Triclinic Rb2InBiBr4Cl2 from first principles

Rb2InBiBr4Cl2 was built from K2InBiCl6 (R3) by replacing K by Rb, then replacing 66.7% of the Cl by Br in an ordered pattern.

Method
We optimised the atoms and lattice with plane-wave HSE06 in VASP. For comparison we relaxed it with r2SCAN (VASP) and the machine-learned potential PET-MAD-S 1.6.

Computing times, on virtual CPUs of a shared Intel Xeon server
Method | k-points | One run
HSE06 (VASP) | 2×2×2 | 5.5 min on 8 CPUs
r2SCAN (VASP) | 4×4×4 | 4.5 min on 4 CPUs
r2SCAN+D4 (VASP) | 4×4×4 | 6.5 min on 4 CPUs
SOGGA11-X (VASP) | 2×2×2 | 3 min on 8 CPUs
PET-MAD-S 1.6 | n/a | under 1 s on 1 CPU
One run is the wall time to compute the 10-atom cell from scratch, at fixed geometry with those k-points, plus any analysis of its bands, orbitals and charges, which differs between methods. Semilocal runs correct the energies, forces and stresses of HSE06 (VASP) for a coarse k-mesh, and a single run's time leaves them out.

Spin-orbit coupling is left out of the properties listed below, though the crystal holds Bi. The formation energy's elemental references include the Br2 molecule. The HSE06 k-mesh is coarse, which can put its gap about 0.05 eV off.

Structure
The crystal is triclinic (P1). Its primitive cell in fractional coordinates:
a, b, c = 8.304, 8.456, 8.225 Å; α, β, γ = 57.52°, 60.21°, 58.02°
Br 0.9825 0.1482 0.5283
Br 0.5482 0.9777 0.1514
Br 0.0713 0.6184 0.4506
Br 0.6268 0.4402 0.0874
Cl 0.1635 0.5564 0.9724
Cl 0.4341 0.0899 0.6289
Rb 0.0275 0.0111 0.997
Rb 0.5032 0.5102 0.5403
In 0.7913 0.7974 0.7961
Bi 0.3016 0.3006 0.2978

Properties
Property | HSE06 | r2SCAN | PET-MAD-S 1.6
Band gap (eV) | 2.34 | 1.72 | n/a
Formation energy (eV/atom) | −1.349 | −1.471 | −1.488
Volume per atom (Å³) | 39.46 | 38.29 | 37.84
Bulk modulus (GPa) | n/a | n/a | 12
Harmonic-mean electron mass (m_e) | n/a | 0.346 | n/a

In HSE06 the gap is direct; the valence edge is mainly Br p and In s. HLE16 in the program VASP disagrees on the harmonic-mean electron mass, giving 0.590 m_e. SOGGA11-X typically makes a semiconductor's gap 1.6 eV too wide. The hybrid SOGGA11-X in the program VASP disagrees on the band gap, giving 3.85 eV.

Stability
At 0 K, PET-MAD-S 1.6 finds no imaginary vibration in a supercell of 80 atoms.